Relaxed structures: Pb3SnS4

Films of Pb3SnS4 with (10-10) faces were cut to different thicknesses. Each has the bulk's composition, and bare surfaces. Indices refer to the conventional cell of the ordered crystal (R-3m). On the cubic axes of the simpler crystal in which Sn and Pb aren't told apart, (10-10) is of the type {211}. The in-plane lattice was held at the bulk's, and all atoms relaxed.

The (10-10) surface of Pb3SnS4 (R-3m), 3.6 Å film, relaxed in HSE06:
24
Lattice="4.1934 0 0 0 41.0909 0 0 0 15.3928" pbc="T T F"
Sn 2.097 13.607 5.835
Pb 2.097 23.376 6.108
Pb 2.097 33.728 6.372
S 0 12.122 6.782
S 2.097 36.209 6.806
Pb 2.097 2.492 6.858
Pb 0 17.357 7.114
S 0 21.873 7.273
S 2.097 4.945 7.435
S 2.097 25.58 7.376
S 2.097 15.433 7.477
Pb 0 6.848 7.696
Sn 0 27.394 7.696
S 2.097 39.355 7.916
S 2.097 8.752 7.958
S 2.097 29.208 8.017
S 0 32.915 8.12
Pb 0 37.431 8.279
Pb 2.097 11.205 8.535
S 0 1.575 8.611
S 2.097 18.579 8.587
Pb 2.097 21.06 9.021
Pb 2.097 31.412 9.285
Sn 2.097 0.089 9.558

The (10-10) surface of Pb3SnS4 (R-3m), 3.6 Å film, relaxed in PBEsol:
24
Lattice="4.1444 0 0 0 40.618 0 0 0 15.3928" pbc="T T F"
Sn 2.072 13.491 5.879
Pb 2.072 23.09 6.098
Pb 2.072 33.311 6.404
S 0 11.95 6.719
S 2.072 35.815 6.736
Pb 2.072 2.42 6.873
Pb 0 17.137 7.176
S 0 21.525 7.189
S 2.072 25.269 7.427
S 2.072 4.876 7.468
S 2.072 15.227 7.627
Pb 0 6.77 7.696
Sn 0 27.079 7.696
S 2.072 38.931 7.766
S 2.072 8.663 7.924
S 2.072 28.888 7.966
S 0 32.632 8.204
Pb 0 37.021 8.217
Pb 2.072 11.119 8.519
S 0 1.59 8.673
S 2.072 18.342 8.656
Pb 2.072 20.847 8.989
Pb 2.072 31.067 9.295
Sn 2.072 0.049 9.514

The (10-10) surface of Pb3SnS4 (R-3m), 3.6 Å film, relaxed in r2SCAN:
24
Lattice="4.1961 0 0 0 41.1253 0 0 0 15.3928" pbc="T T F"
Sn 2.098 13.647 5.872
Pb 2.098 23.405 6.098
Pb 2.098 33.727 6.383
S 0 12.131 6.774
S 2.098 36.222 6.795
Pb 2.098 2.487 6.852
Pb 0 17.351 7.145
S 0 21.863 7.231
S 2.098 25.586 7.428
S 2.098 4.937 7.48
S 2.098 15.421 7.578
Pb 0 6.854 7.696
Sn 0 27.417 7.696
S 2.098 39.413 7.815
S 2.098 8.771 7.913
S 2.098 29.248 7.964
S 0 32.971 8.161
Pb 0 37.482 8.248
Pb 2.098 11.221 8.541
S 0 1.578 8.619
S 2.098 18.612 8.598
Pb 2.098 21.107 9.01
Pb 2.098 31.429 9.295
Sn 2.098 0.061 9.521

The (10-10) surface of Pb3SnS4 (R-3m), 4.8 Å film, relaxed in HSE06:
32
Lattice="4.1934 0 0 0 41.0909 0 0 0 16.5893" pbc="T T F"
S 2.097 8.223 6.637
Pb 2.097 24.736 6.613
S 2.097 29.067 6.667
Pb 2.097 34.632 6.726
Pb 2.097 3.446 6.842
S 2.097 18.9 6.846
Sn 2.097 14.417 6.91
S 2.097 39.538 6.917
S 0 12.785 7.12
S 0 23.091 7.239
S 0 33.001 7.323
S 0 1.794 7.425
Sn 0 27.648 7.496
Pb 0 6.837 7.675
Pb 0 38.003 7.713
Pb 0 17.524 7.88
Pb 2.097 9.87 8.709
Pb 2.097 20.557 8.914
Pb 2.097 30.482 8.877
Sn 2.097 40.837 9.094
S 2.097 25.6 9.165
S 2.097 4.303 9.35
S 2.097 35.484 9.267
S 2.097 14.609 9.469
S 0 8.493 9.743
Sn 0 12.977 9.679
Pb 0 23.948 9.747
S 0 28.947 9.672
Pb 0 33.853 9.863
S 0 39.418 9.922
Pb 0 2.658 9.977
S 0 19.171 9.952

The (10-10) surface of Pb3SnS4 (R-3m), 4.8 Å film, relaxed in PBEsol:
32
Lattice="4.1444 0 0 0 40.618 0 0 0 16.5893" pbc="T T F"
S 2.072 7.993 6.642
Pb 2.072 24.549 6.655
S 2.072 28.596 6.663
Pb 2.072 34.413 6.793
Pb 2.072 3.57 6.891
S 2.072 18.503 6.861
S 2.072 38.928 6.894
S 0 12.717 7.016
Sn 2.072 14.399 7.004
S 0 22.823 7.141
S 0 32.682 7.187
S 0 1.831 7.33
Sn 0 27.251 7.651
Pb 0 6.706 7.833
Pb 0 37.463 7.868
Pb 0 17.226 8.047
Pb 2.072 9.852 8.542
Pb 2.072 30.233 8.721
Pb 2.072 20.372 8.756
Sn 2.072 40.445 8.938
S 2.072 25.248 9.259
S 2.072 4.256 9.448
S 2.072 35.014 9.402
Sn 0 12.68 9.585
S 2.072 14.362 9.573
S 0 8.575 9.728
Pb 0 23.508 9.699
S 0 28.769 9.696
Pb 0 33.283 9.796
Pb 0 2.529 9.934
S 0 19.085 9.948
S 0 39.101 9.926

The (10-10) surface of Pb3SnS4 (R-3m), 4.8 Å film, relaxed in r2SCAN:
32
Lattice="4.1961 0 0 0 41.1253 0 0 0 16.5893" pbc="T T F"
S 2.098 8.233 6.62
Pb 2.098 24.719 6.608
S 2.098 29.129 6.651
Pb 2.098 34.659 6.72
Pb 2.098 3.468 6.831
S 2.098 18.939 6.843
Sn 2.098 14.401 6.889
S 2.098 39.572 6.92
S 0 12.761 7.14
S 0 23.063 7.248
S 0 33.011 7.325
S 0 1.807 7.433
Sn 0 27.692 7.47
Pb 0 6.828 7.658
Pb 0 38.013 7.704
Pb 0 17.543 7.878
Pb 2.098 9.874 8.711
Pb 2.098 20.589 8.931
Pb 2.098 30.529 8.885
Sn 2.098 40.85 9.12
S 2.098 25.61 9.157
S 2.098 4.354 9.341
S 2.098 35.531 9.264
S 2.098 14.656 9.449
S 0 8.478 9.746
Sn 0 13.016 9.7
S 0 28.97 9.669
Pb 0 23.949 9.759
Pb 0 33.884 9.869
S 0 39.413 9.938
Pb 0 2.697 9.981
S 0 19.184 9.969

The (10-10) surface of Pb3SnS4 (R-3m), 6.0 Å film, relaxed in HSE06:
40
Lattice="4.1934 0 0 0 41.0909 0 0 0 17.7857" pbc="T T F"
S 2.097 19.499 6.232
S 2.097 28.333 6.197
Pb 0 17.845 6.522
Pb 2.097 3.204 6.65
S 2.097 39.396 6.675
Sn 2.097 13.126 7.1
Pb 0 7.857 7.198
S 2.097 9.584 7.161
Sn 0 27.127 7.157
Pb 2.097 34.817 7.265
Pb 2.097 24.288 7.543
Pb 0 37.932 7.466
S 0 33.138 7.779
S 0 1.833 7.869
S 2.097 15.364 8.011
Pb 2.097 30.65 8.016
S 2.097 5.301 8.086
S 0 22.722 8.45
S 0 12.222 8.682
Sn 2.097 0 8.893
Pb 2.097 20.545 8.893
S 0 28.869 9.103
S 0 18.369 9.336
S 2.097 35.79 9.7
Pb 2.097 10.441 9.769
S 2.097 25.727 9.775
S 0 39.258 9.917
S 0 7.953 10.006
Pb 2.097 16.803 10.243
Pb 0 3.159 10.32
Pb 2.097 6.274 10.521
Sn 0 13.964 10.629
S 2.097 31.507 10.625
Pb 0 33.233 10.587
Sn 2.097 27.965 10.686
S 2.097 1.695 11.111
Pb 2.097 37.886 11.136
Pb 0 23.246 11.263
S 2.097 12.758 11.588
S 2.097 21.592 11.553

The (10-10) surface of Pb3SnS4 (R-3m), 6.0 Å film, relaxed in PBEsol:
40
Lattice="4.1444 0 0 0 40.618 0 0 0 17.7857" pbc="T T F"
S 2.072 27.986 6.249
S 2.072 19.066 6.344
Pb 2.072 3.137 6.558
Pb 0 17.417 6.772
S 2.072 38.824 6.79
Sn 2.072 12.84 7.141
Pb 0 7.862 7.231
S 2.072 9.614 7.191
Sn 0 26.732 7.27
Pb 2.072 34.454 7.339
Pb 2.072 23.997 7.361
Pb 0 37.382 7.675
S 0 1.739 7.763
S 0 32.721 7.765
Pb 2.072 30.279 7.88
S 2.072 5.261 7.976
S 2.072 15.066 8.257
S 0 22.428 8.275
S 0 12.031 8.693
Sn 2.072 0 8.893
Pb 2.072 20.309 8.893
S 0 28.587 9.093
S 0 18.19 9.51
S 2.072 25.552 9.529
S 2.072 35.357 9.809
Pb 2.072 10.339 9.906
S 0 7.897 10.02
S 0 38.879 10.023
Pb 0 3.236 10.111
Pb 2.072 6.164 10.447
Pb 2.072 16.621 10.425
Sn 0 13.886 10.516
Sn 2.072 27.778 10.645
S 2.072 31.004 10.595
Pb 0 32.756 10.554
S 2.072 1.793 10.996
Pb 0 23.201 11.013
Pb 2.072 37.481 11.228
S 2.072 21.552 11.442
S 2.072 12.632 11.537

The (10-10) surface of Pb3SnS4 (R-3m), 6.0 Å film, relaxed in r2SCAN:
40
Lattice="4.1961 0 0 0 41.1253 0 0 0 17.7857" pbc="T T F"
S 2.098 19.518 6.229
S 2.098 28.366 6.191
Pb 0 17.851 6.527
Pb 2.098 3.194 6.643
S 2.098 39.437 6.675
Sn 2.098 13.161 7.096
Sn 0 27.15 7.149
Pb 0 7.83 7.195
S 2.098 9.567 7.154
Pb 2.098 34.853 7.236
Pb 2.098 24.296 7.517
Pb 0 37.959 7.476
S 0 33.17 7.779
S 0 1.809 7.859
S 2.098 15.399 8.023
Pb 2.098 30.688 8.023
S 2.098 5.276 8.119
S 0 22.732 8.442
S 0 12.24 8.67
Sn 2.098 0 8.893
Pb 2.098 20.563 8.893
S 0 28.886 9.116
S 0 18.393 9.344
S 2.098 35.849 9.667
Pb 2.098 10.438 9.762
S 2.098 25.726 9.763
S 0 39.316 9.927
S 0 7.955 10.007
Pb 0 3.166 10.309
Pb 2.098 16.829 10.269
Pb 2.098 6.272 10.55
Sn 0 13.975 10.637
S 2.098 31.559 10.632
Pb 0 33.296 10.591
Sn 2.098 27.964 10.689
S 2.098 1.688 11.111
Pb 2.098 37.931 11.143
Pb 0 23.274 11.259
S 2.098 12.759 11.595
S 2.098 21.607 11.557
